Relaxed structures: Au6Ag2Zn3

Films of Au6Ag2Zn3 with (100) faces were cut to different thicknesses. Each has the bulk's composition, and bare surfaces. Indices refer to the conventional cell of the ordered crystal (C2/m). The in-plane lattice was held at the bulk's, and all atoms relaxed.

Au6Ag2Zn3 (C2/m), relaxed in PBEsol:
{"group": "C2/m", "cell": {"a": 9.57, "b": 3.589, "c": 10.733, "beta": 106.43}, "sites": [["Ag", "4i", 0.1939, 0, 0.2781], ["Au", "4i", 0.0461, 0.5, 0.8138], ["Au", "4i", 0.1276, 0.5, 0.4564], ["Au", "4i", 0.21, 0.5, 0.0848], ["Zn", "2a", 0, 0, 0], ["Zn", "4i", 0.0884, 0, 0.637]]}

The (100) surface of Au6Ag2Zn3 (C2/m), 4.6 Å film, relaxed in r2SCAN:
11
Lattice="10.8668 0 0 0 3.5883 0 0 0 16.8722" pbc="T T F"
Au 1.696 0 6.672
Ag 3.889 1.794 6.823
Au 6.027 0 7.235
Zn 7.998 1.794 7.557
Au 9.936 0 7.726
Zn 1.369 1.794 8.436
Au 3.668 0 9.146
Zn 5.607 1.794 9.315
Au 7.577 0 9.637
Ag 9.715 1.794 10.049
Au 1.041 0 10.2

The (100) surface of Au6Ag2Zn3 (C2/m), 4.6 Å film, relaxed in PBEsol:
11
Lattice="10.7323 0 0 0 3.5888 0 0 0 16.8722" pbc="T T F"
Au 1.687 0 6.678
Ag 3.84 1.794 6.804
Au 5.932 0 7.266
Zn 7.909 1.794 7.575
Au 9.856 0 7.816
Zn 1.352 1.794 8.436
Au 3.58 0 9.056
Zn 5.527 1.794 9.298
Au 7.504 0 9.606
Ag 9.596 1.794 10.068
Au 1.016 0 10.194

The (100) surface of Au6Ag2Zn3 (C2/m), 9.2 Å film, relaxed in PBEsol:
22
Lattice="10.7323 0 0 0 3.5888 0 0 0 21.4933" pbc="T T F"
Ag 3.845 1.794 6.719
Au 1.653 0 6.779
Au 5.945 0 7.29
Zn 7.896 1.794 7.584
Au 9.82 0 7.91
Zn 1.046 1.794 8.502
Au 3.507 0 8.87
Zn 5.486 1.794 9.234
Au 7.549 0 9.636
Ag 9.626 1.794 10.25
Au 1.014 0 10.449
Au 3.041 1.794 11.045
Ag 5.162 0 11.244
Au 7.238 1.794 11.858
Zn 9.302 0 12.26
Au 0.548 1.794 12.623
Zn 3.009 0 12.991
Au 4.967 1.794 13.584
Zn 6.891 0 13.909
Au 8.842 1.794 14.203
Au 2.402 1.794 14.714
Ag 0.21 0 14.774

The (100) surface of Au6Ag2Zn3 (C2/m), 13.9 Å film, relaxed in r2SCAN:
33
Lattice="10.8668 0 0 0 3.5883 0 0 0 26.1143" pbc="T T F"
Ag 3.897 1.794 6.644
Au 1.693 0 6.746
Au 6.025 0 7.163
Zn 7.966 1.794 7.446
Au 9.878 0 7.723
Zn 0.932 1.794 8.404
Au 3.587 0 8.883
Zn 5.578 1.794 9.139
Au 7.64 0 9.567
Ag 9.75 1.794 10.216
Au 1.034 0 10.352
Au 3.074 1.794 11.108
Ag 5.257 0 11.211
Au 7.398 1.794 11.842
Zn 9.455 0 12.287
Au 0.579 1.794 12.665
Zn 2.737 0 13.057
Au 4.896 1.794 13.45
Zn 6.886 0 13.827
Au 8.944 1.794 14.272
Ag 0.218 0 14.904
Au 2.401 1.794 15.006
Au 4.441 0 15.762
Ag 6.591 1.794 15.899
Au 8.701 0 16.548
Zn 10.763 1.794 16.975
Au 1.888 0 17.231
Zn 4.543 1.794 17.711
Au 6.464 0 18.391
Zn 8.375 1.794 18.668
Au 10.317 0 18.951
Au 3.782 0 19.369
Ag 1.578 1.794 19.47

The (100) surface of Au6Ag2Zn3 (C2/m), 13.9 Å film, relaxed in PBEsol:
33
Lattice="10.7323 0 0 0 3.5888 0 0 0 26.1143" pbc="T T F"
Ag 3.83 1.794 6.744
Au 1.65 0 6.791
Au 5.924 0 7.293
Zn 7.876 1.794 7.577
Au 9.804 0 7.872
Zn 1.038 1.794 8.506
Au 3.497 0 8.921
Zn 5.491 1.794 9.249
Au 7.553 0 9.631
Ag 9.63 1.794 10.238
Au 1.003 0 10.441
Au 3.037 1.794 11.109
Ag 5.176 0 11.249
Au 7.281 1.794 11.865
Zn 9.325 0 12.266
Au 0.579 1.794 12.674
Zn 2.703 0 13.057
Au 4.828 1.794 13.441
Zn 6.814 0 13.848
Au 8.858 1.794 14.249
Ag 0.23 0 14.866
Au 2.37 1.794 15.005
Au 4.404 0 15.674
Ag 6.509 1.794 15.876
Au 8.586 0 16.483
Zn 10.648 1.794 16.866
Au 1.91 0 17.193
Zn 4.369 1.794 17.609
Au 6.336 0 18.242
Zn 8.263 1.794 18.537
Au 10.215 0 18.821
Au 3.756 0 19.323
Ag 1.576 1.794 19.37
